Relaxed structures: VNi2

Biaxial strain was applied to VNi2 in the (010) plane. Positive strain is tensile. The atoms and the rest of the lattice relaxed, so that the only stress is the imposed one.

VNi2 (Immm), -1.5% biaxial strain in the (010) plane, relaxed in PBEsol (VASP):
{"group": "Immm", "cell": {"a": 2.46, "b": 3.588, "c": 7.393}, "sites": [["Ni", "4i", 0, 0, 0.3313], ["V", "2a", 0, 0, 0]]}

VNi2 (Immm), -0.75% biaxial strain in the (010) plane, relaxed in PBEsol (VASP):
{"group": "Immm", "cell": {"a": 2.478, "b": 3.553, "c": 7.449}, "sites": [["Ni", "4i", 0, 0, 0.3317], ["V", "2a", 0, 0, 0]]}

VNi2 (Immm), +0.75% biaxial strain in the (010) plane, relaxed in PBEsol (VASP):
{"group": "Immm", "cell": {"a": 2.516, "b": 3.483, "c": 7.562}, "sites": [["Ni", "4i", 0, 0, 0.3325], ["V", "2a", 0, 0, 0]]}

VNi2 (Immm), +1.5% biaxial strain in the (010) plane, relaxed in PBEsol (VASP):
{"group": "Immm", "cell": {"a": 2.535, "b": 3.448, "c": 7.618}, "sites": [["Ni", "4i", 0, 0, 0.333], ["V", "2a", 0, 0, 0]]}

VNi2 (Immm), +1.5% biaxial strain in the (010) plane, other dimensions held, relaxed in PBEsol (VASP):
{"group": "Immm", "cell": {"a": 2.535, "b": 3.518, "c": 7.618}, "sites": [["Ni", "4i", 0, 0, 0.3326], ["V", "2a", 0, 0, 0]]}
